Cubic TiRhAs from first principles

The starting structure is a calculated one from the Open Quantum Materials Database.

r2SCAN: meta-GGA DFT (VASP), gave the structure
HSE06: hybrid DFT (VASP), at the r2SCAN geometry
PBEsol: plane-wave DFT (Quantum ESPRESSO), relaxed for itself
LDA+SOC: all-electron DFT (Elk), at the r2SCAN geometry

Computing times, on virtual CPUs of a shared Intel Xeon server
Method | k-points | One run
r2SCAN (VASP) | 8×8×8 | not given
PBEsol (Quantum ESPRESSO) | 8×8×8 | 47 s on 1 CPU
LDA+SOC (Elk) | 8×8×8 | not given
mBEEF (VASP) | 8×8×8 | not given
MS2 (GPAW) | 8×8×8 | not given
HSE06 (VASP) | 5×5×5 | not given
M08-HX (VASP) | 5×5×5 | not given
RPA@r2SCAN (VASP) | n/a | not given
PBEsol+DMFT (w2dynamics) | 18×18×18 | not given
One run is the wall time to compute the 3-atom cell from scratch, at fixed geometry with those k-points, plus any analysis of its bands, orbitals and charges, which differs between methods. The RPA's time for a cell covers about twenty starts of its program, on the primitive cell and several k-meshes, which count as one run. DMFT's k-points and times are for primitive cells, which can have fewer atoms, and one run covers its bands and all the iterations of its loop.

A static permittivity above about 25 can be sensitive to the pseudopotential for Ti. Programs then differ by 10 to 40%, and two that agree can share an error.

data_TiRhAs
_symmetry_space_group_name_H-M 'F-43m'
_symmetry_Int_Tables_number 216
_cell_length_a 5.86
_cell_length_b 5.86
_cell_length_c 5.86
_cell_angle_alpha 90
_cell_angle_beta 90
_cell_angle_gamma 90
loop_
_atom_site_label
_atom_site_fract_x
_atom_site_fract_y
_atom_site_fract_z
Ti1 0 0 0
As1 0 0 0.5
Rh1 0.25 0.25 0.25

At 0 K, PBEsol finds no imaginary vibration at the zone centre. The RPA's numerical error is about 5 meV per atom in a crystal with a clear gap and 15 in one without, or at times three times that, so it doesn't resolve smaller differences. In RPA@r2SCAN (VASP), at the r2SCAN geometry, this crystal's formation energy from the elements is −0.920 eV/atom.

Band gap (eV): r2SCAN gives 1.04, HSE06 gives 1.65, PBEsol gives 0.82, LDA+SOC gives 0.74
Formation energy (eV/atom): r2SCAN gives −1.019, PBEsol gives −0.907
Volume per atom (Å³): r2SCAN gives 16.77, PBEsol gives 16.50
Mean static permittivity: PBEsol gives 26.2
Bulk modulus (GPa): PBEsol gives 173
Harmonic-mean electron mass (m_e): r2SCAN gives 0.618, PBEsol gives 0.594

In r2SCAN the gap is indirect; the valence edge is mainly Ti d; the conduction edge is mainly Ti d. M08-HX typically makes a semiconductor's gap 2.1 eV too wide. The hybrid M08-HX in the program VASP disagrees on the band gap, giving 3.47 eV. Dynamical mean-field theory (PBEsol+DMFT in w2dynamics; U = 4.5 eV and J = 0.67 eV on Rh d; U = 3.7 eV and J = 0.57 eV on Ti d; a static U of 2 eV on As p) describes the paramagnet at 600 K. Such results depend on U and J, and a gap is typically 0.6 eV off. The paramagnet is an insulator, whose states are 74% Ti and Rh d just below the gap and 90% just above. It has a gap of about 0.8 eV and no large unscreened d moment.